Relaxed structures: Pb4GeTe5

One point defect at a time was put into Pb4GeTe5: Te vacancy (site 2 of 3); Pb vacancy (site 2 of 2). The perfect cell has 30 atoms. Its lattice was held, and the atoms relaxed.

Pb4GeTe5 (C2/m), relaxed in r2SCAN (VASP):
{"group": "C2/m", "cell": {"a": 7.847, "b": 4.53, "c": 18.833, "beta": 97.98}, "sites": [["Ge", "2a", 0, 0, 0], ["Pb", "4i", 0.1032, 0.5, 0.8102], ["Pb", "4i", 0.201, 0, 0.6034], ["Te", "2d", 0, 0.5, 0.5], ["Te", "4i", 0.0979, 0, 0.2933], ["Te", "4i", 0.1954, 0.5, 0.0856]]}

Pb4GeTe5 (C2/m), relaxed in PBEsol (VASP):
{"group": "C2/m", "cell": {"a": 7.736, "b": 4.466, "c": 18.58, "beta": 97.98}, "sites": [["Ge", "2a", 0, 0, 0], ["Pb", "4i", 0.1032, 0.5, 0.8106], ["Pb", "4i", 0.201, 0, 0.6035], ["Te", "2d", 0, 0.5, 0.5], ["Te", "4i", 0.0979, 0, 0.2931], ["Te", "4i", 0.1952, 0.5, 0.0848]]}

Pb4GeTe5 (C2/m), relaxed in MS2 (VASP):
{"group": "C2/m", "cell": {"a": 7.733, "b": 4.465, "c": 18.571, "beta": 97.98}, "sites": [["Ge", "2a", 0, 0, 0], ["Pb", "4i", 0.1033, 0.5, 0.8109], ["Pb", "4i", 0.2011, 0, 0.6036], ["Te", "2d", 0, 0.5, 0.5], ["Te", "4i", 0.0978, 0, 0.2929], ["Te", "4i", 0.1951, 0.5, 0.0848]]}

A neutral Te vacancy (site 2 of 3) in Pb4GeTe5 (C2/m), 30-atom cell, relaxed in r2SCAN (VASP):
29
Lattice="0 7.8465 0 6.7953 -3.9233 0 -2.2651 -1.3078 -18.6501" pbc="T T T"
Ge 2.012 -1.36 -18.561
Ge -0.172 2.422 -18.561
Te 4.639 -0.089 -16.953
Te 2.242 4.062 -16.953
Te 0.138 0.08 -16.915
Pb 4.411 -2.518 -15.04
Pb 2.235 1.29 -14.977
Pb 0.024 5.079 -15.04
Te 2.321 -1.216 -13.091
Te 0.107 2.618 -13.091
Pb -0.359 -0.207 -11.347
Pb 4.526 0.344 -11.336
Pb 2.561 3.748 -11.336
Te 4.599 -2.542 -9.354
Te 2.289 1.322 -9.38
Te 0.098 5.254 -9.354
Pb 4.53 2.615 -7.573
Pb 2.25 -1.321 -7.423
Pb -0.019 2.609 -7.423
Te 0.048 0.028 -5.465
Te 4.598 0.031 -5.495
Te 2.326 3.967 -5.495
Pb 4.463 -2.628 -3.601
Pb 2.21 1.276 -3.59
Pb -0.044 5.179 -3.601
Te 2.255 -1.219 -1.567
Te 0.071 2.562 -1.567
Te 4.635 2.676 -1.619
Ge 6.692 3.864 -0.183

A neutral Te vacancy (site 2 of 3) in Pb4GeTe5 (C2/m), 30-atom cell, relaxed in PBEsol (VASP):
29
Lattice="0 7.7358 0 6.6994 -3.8679 0 -2.2331 -1.2893 -18.3999" pbc="T T T"
Ge 2.214 -1.257 -18.364
Ge 0.018 2.546 -18.364
Te 4.472 -0.059 -16.747
Te 0.062 0.036 -16.731
Te 2.185 3.902 -16.747
Pb 4.452 -2.59 -14.842
Pb 2.265 1.308 -14.824
Pb -0.017 5.151 -14.842
Te 2.223 -1.271 -12.949
Te 0.011 2.56 -12.949
Pb -0.215 -0.124 -11.226
Pb 4.47 0.204 -11.193
Pb 2.411 3.769 -11.193
Te 4.474 -2.488 -9.266
Te 2.157 1.246 -9.279
Te 0.082 5.118 -9.266
Pb 4.461 2.576 -7.468
Pb 2.23 -1.279 -7.312
Pb 0.008 2.57 -7.312
Te -0.021 -0.012 -5.412
Te 4.473 0.031 -5.407
Te 2.264 3.858 -5.407
Pb 4.459 -2.54 -3.509
Pb 2.206 1.274 -3.522
Pb 0.03 5.131 -3.509
Te 2.221 -1.269 -1.512
Te 0.011 2.558 -1.512
Te 4.484 2.589 -1.525
Ge 6.671 3.852 -0.003

A neutral Te vacancy (site 2 of 3) in Pb4GeTe5 (C2/m), 30-atom cell, relaxed in MS2 (VASP):
29
Lattice="0 7.7335 0 6.6974 -3.8667 0 -2.2325 -1.2889 -18.3917" pbc="T T T"
Ge 2.212 -1.258 -18.353
Ge 0.017 2.544 -18.353
Te 4.47 -0.057 -16.741
Te 0.061 0.035 -16.723
Te 2.186 3.9 -16.741
Pb 4.451 -2.585 -14.835
Pb 2.262 1.306 -14.819
Pb -0.013 5.147 -14.835
Te 2.223 -1.271 -12.944
Te 0.011 2.561 -12.944
Pb -0.233 -0.135 -11.234
Pb 4.47 0.218 -11.193
Pb 2.424 3.762 -11.193
Te 4.474 -2.493 -9.262
Te 2.163 1.249 -9.274
Te 0.078 5.121 -9.262
Pb 4.459 2.574 -7.467
Pb 2.229 -1.275 -7.311
Pb 0.01 2.568 -7.311
Te -0.018 -0.01 -5.405
Te 4.472 0.027 -5.402
Te 2.26 3.859 -5.402
Pb 4.456 -2.541 -3.503
Pb 2.207 1.274 -3.515
Pb 0.028 5.129 -3.503
Te 2.22 -1.269 -1.511
Te 0.011 2.557 -1.511
Te 4.482 2.588 -1.524
Ge 6.67 3.851 0

A neutral Pb vacancy (site 2 of 2) in Pb4GeTe5 (C2/m), 30-atom cell, relaxed in r2SCAN (VASP):
29
Lattice="0 7.8465 0 6.7953 -3.9233 0 -2.2651 -1.3078 -18.6501" pbc="T T T"
Ge 1.976 -1.176 -18.587
Ge 4.5 2.299 -18.587
Ge 0.27 2.772 -18.514
Te 0.03 0.026 -17.019
Te 4.567 0.013 -17.019
Te 2.277 3.93 -16.963
Pb 2.268 1.308 -15.138
Pb 0.002 5.234 -15.138
Te 2.261 -1.304 -13.151
Te -0.001 2.615 -13.212
Te 4.532 2.61 -13.151
Pb 0.03 -0.02 -11.39
Pb 4.528 0.035 -11.39
Pb 2.215 3.894 -11.424
Te 4.517 -2.623 -9.266
Te 2.274 1.312 -9.302
Te 0.008 5.237 -9.302
Pb 2.279 -1.32 -7.487
Pb 4.527 2.634 -7.487
Pb -0.033 2.596 -7.427
Te 0 0.01 -5.436
Te 4.539 -0.005 -5.436
Te 2.278 3.931 -5.431
Pb 4.631 -2.557 -3.554
Pb 2.132 1.371 -3.559
Pb -0.012 5.084 -3.559
Te 0.021 2.627 -1.639
Te 2.264 -1.294 -1.522
Te 4.542 2.608 -1.522

A neutral Pb vacancy (site 2 of 2) in Pb4GeTe5 (C2/m), 30-atom cell, relaxed in PBEsol (VASP):
29
Lattice="0 7.7358 0 6.6994 -3.8679 0 -2.2331 -1.2893 -18.3999" pbc="T T T"
Ge 2.103 -1.244 -18.316
Ge 4.441 2.443 -18.316
Ge 0.158 2.67 -18.282
Te 0.03 0.008 -16.844
Te 4.488 0.022 -16.844
Te 2.249 3.877 -16.769
Pb 2.234 1.278 -14.902
Pb -0.009 5.164 -14.902
Te -0.025 2.564 -13.077
Te 2.23 -1.299 -13.008
Te 4.456 2.581 -13.008
Pb 0.031 -0.015 -11.21
Pb 4.469 0.035 -11.21
Pb 2.163 3.827 -11.24
Te 4.443 -2.592 -9.186
Te 2.237 1.295 -9.206
Te 0.007 5.158 -9.206
Pb 2.248 -1.301 -7.342
Pb -0.032 2.56 -7.327
Pb 4.464 2.597 -7.342
Te 0.003 -0.002 -5.376
Te 4.466 0.004 -5.376
Te 2.253 3.88 -5.374
Pb 4.523 -2.546 -3.462
Pb 2.159 1.324 -3.47
Pb -0.007 5.076 -3.47
Te 2.24 -1.277 -1.538
Te 0.026 2.593 -1.543
Te 4.48 2.578 -1.538

A neutral Pb vacancy (site 2 of 2) in Pb4GeTe5 (C2/m), 30-atom cell, relaxed in MS2 (VASP):
29
Lattice="0 7.7335 0 6.6974 -3.8667 0 -2.2325 -1.2889 -18.3917" pbc="T T T"
Ge 2.111 -1.235 -18.307
Ge 4.45 2.446 -18.307
Ge 0.15 2.664 -18.281
Te 0.026 0.004 -16.832
Te 4.481 0.02 -16.832
Te 2.239 3.87 -16.776
Pb 2.239 1.283 -14.897
Pb -0.001 5.164 -14.897
Te -0.015 2.569 -13.064
Te 2.227 -1.294 -13.006
Te 4.458 2.576 -13.006
Pb 0.028 -0.01 -11.203
Pb 4.47 0.03 -11.203
Pb 2.174 3.833 -11.228
Te 4.445 -2.589 -9.18
Te 2.235 1.293 -9.203
Te 0.004 5.156 -9.203
Pb 2.249 -1.301 -7.336
Pb -0.031 2.56 -7.319
Pb 4.462 2.598 -7.336
Te 0.001 -0.005 -5.376
Te 4.461 0.003 -5.376
Te 2.245 3.874 -5.373
Pb 4.523 -2.545 -3.457
Pb 2.162 1.323 -3.461
Pb -0.006 5.077 -3.461
Te 0.016 2.587 -1.551
Te 2.235 -1.284 -1.545
Te 4.471 2.577 -1.545
